Relaxed structures: YAu2Si2

One point defect at a time was put into YAu2Si2: Y vacancy; Au interstitial. The perfect cell has 25 atoms. Its lattice was held, and the atoms relaxed.

A neutral Y vacancy in YAu2Si2 (I4/mmm), 25-atom cell, relaxed in r2SCAN:
{"group": "I4/m", "cell": {"a": 9.5, "c": 10.182}, "sites": [["Au", "4d", 0, 0.5, 0.25], ["Au", "16i", 0.0996, 0.7996, 0.2525], ["Si", "4e", 0, 0, 0.3875], ["Si", "16i", 0.0983, 0.2971, 0.1122], ["Y", "8h", 0.1033, 0.3021, 0.5]]}

A neutral Y vacancy in YAu2Si2 (I4/mmm), 25-atom cell, relaxed in PBEsol:
{"group": "I4/m", "cell": {"a": 9.42, "c": 10.148}, "sites": [["Au", "4d", 0, 0.5, 0.25], ["Au", "16i", 0.1, 0.7994, 0.2523], ["Si", "4e", 0, 0, 0.3873], ["Si", "16i", 0.0981, 0.2971, 0.1124], ["Y", "8h", 0.1024, 0.3014, 0.5]]}

A neutral Au interstitial in YAu2Si2 (I4/mmm), 25-atom cell, relaxed in r2SCAN:
26
Lattice="6.3727 2.1242 5.0909 -2.1242 6.3727 5.0909 -6.3727 -2.1242 5.0909" pbc="T T T"
Au -0.046 2.099 2.408
Au -2.124 0.004 2.829
Y 1.564 2.093 5.082
Au 4.248 2.129 5.078
Y -2.142 2.167 5.081
Si -4.263 0.063 6.228
Si -4.251 4.108 6.236
Si 0 4.252 6.233
Au -2.124 0.004 7.331
Au 2.143 4.178 7.47
Au -2.143 4.327 7.469
Au -4.23 2.054 7.784
Au -0.046 2.098 7.755
Au 0.046 6.407 7.755
Si -6.373 2.128 9.02
Si 2.11 2.187 9.024
Si -2.122 2.274 9.017
Si 2.122 6.231 9.017
Si -2.11 6.318 9.024
Y -4.231 4.213 10.172
Y -7.937 4.287 10.173
Y 0 4.253 10.172
Si -2.121 2.273 11.327
Si -2.11 6.318 11.319
Au 0.046 6.406 12.589
Au -2.143 4.327 12.875

A neutral Au interstitial in YAu2Si2 (I4/mmm), 25-atom cell, relaxed in PBEsol:
26
Lattice="6.3189 2.1063 5.0739 -2.1063 6.3189 5.0739 -6.3189 -2.1063 5.0739" pbc="T T T"
Au -0.038 2.081 2.416
Au -2.107 0.004 2.78
Y -2.122 2.141 5.064
Y 1.551 2.069 5.066
Au 4.213 2.113 5.061
Si -4.221 0.061 6.208
Si -4.223 4.061 6.219
Si 0.001 4.216 6.216
Au -2.107 0.004 7.345
Au 2.128 4.142 7.449
Au -2.127 4.291 7.447
Au -0.038 2.08 7.714
Au 0.038 6.352 7.714
Au -4.191 2.036 7.754
Si -6.318 2.11 8.987
Si 2.099 2.167 8.994
Si -2.096 2.269 8.983
Si 2.096 6.166 8.984
Si -2.099 6.266 8.994
Y -4.197 4.186 10.138
Y 0 4.217 10.138
Y -7.869 4.255 10.14
Si -2.096 2.268 11.294
Si -2.099 6.265 11.282
Au 0.037 6.351 12.564
Au -2.127 4.292 12.829
